Computed properties of CrWMn2O8 (Amm2)

CrWMn2O8 was derived from CrMnO4 (Cmcm) by making a 1 + 1 superlattice of Cr and W (001) planes.

How was it computed?
The geometry is from r2SCAN (our DFT code, 500 eV cutoff) under symmetry constraints. Single-point runs followed with the hybrid HSE06 (VASP).

Computing times, on virtual CPUs of a shared AMD EPYC server
Method | k-points | One run
r2SCAN (our DFT code) | 5×5×4 | 2.3 min on 1 CPU
r2SCAN (VASP) | 5×5×4 | not given
r2SCAN+rVV10 (our DFT code) | 5×5×4 | 2 min on 2 CPUs
mTASK (VASP) | 5×5×4 | not given
r2SCAN0 (VASP) | 3×3×2 | not given
HSE06 (VASP) | 3×3×2 | not given
One run is the wall time to compute the 12-atom cell from scratch, at fixed geometry with those k-points, plus any analysis of its bands, orbitals and charges, which differs between methods.

Spin-orbit coupling is left out of the properties listed below, though the crystal holds W. The formation energy's elemental references include antiferromagnetic fcc Mn. Bulk CrWMn2O8 (1 + 1 superlattice) was computed with parallel spins. At its relaxed geometry under PBEsol, the lower of two antiparallel starts ends within 15 meV per magnetic atom, so the true order is left open.

What does the calculation predict?
Property | Method and value
Band gap (eV) | r2SCAN gives 0.59, HSE06 gives 1.50
Formation energy (eV/atom) | r2SCAN gives −2.106
Spin moment per atom (μB) | r2SCAN gives 0.83, HSE06 gives 0.83
Volume per atom (Å³) | r2SCAN gives 13.08

In r2SCAN the valence edge is mainly Mn d and O p; the conduction edge is mainly Cr d and O p. r2SCAN0 typically makes a semiconductor's gap 0.7 eV too wide. The hybrid r2SCAN0 in the program VASP disagrees on the band gap, giving 2.24 eV. The machine-learned potential MACE-MPA-0 disagrees on the volume per atom, giving 14.68 Å³. PBEsol+DMFT in the program w2dynamics has no result, as its self-consistent loop didn't settle.

What is known of its stability?
At 0 K, the machine-learned potential MACE-MPA-0 finds no imaginary vibration in a supercell of 48 atoms.

Where are the atoms?
The crystal is orthorhombic (Amm2). Its primitive cell in POSCAR format:
CrWMn2O8
1.0
5.0984 -0.0171 0
-1.8694 4.7433 0
0 0 6.5004
O W Cr Mn
8 1 1 2
Direct
0.2373 0.7627 0.5304
0.7577 0.2423 0.4533
0.7577 0.2423 0.0467
0.2373 0.7627 0.9696
0.2158 0.2606 0.75
0.7758 0.7164 0.25
0.2836 0.2242 0.25
0.7394 0.7842 0.75
0.3579 0.6421 0.75
0.6422 0.3578 0.25
0.9976 0.0024 0.4894
0.9976 0.0024 0.0106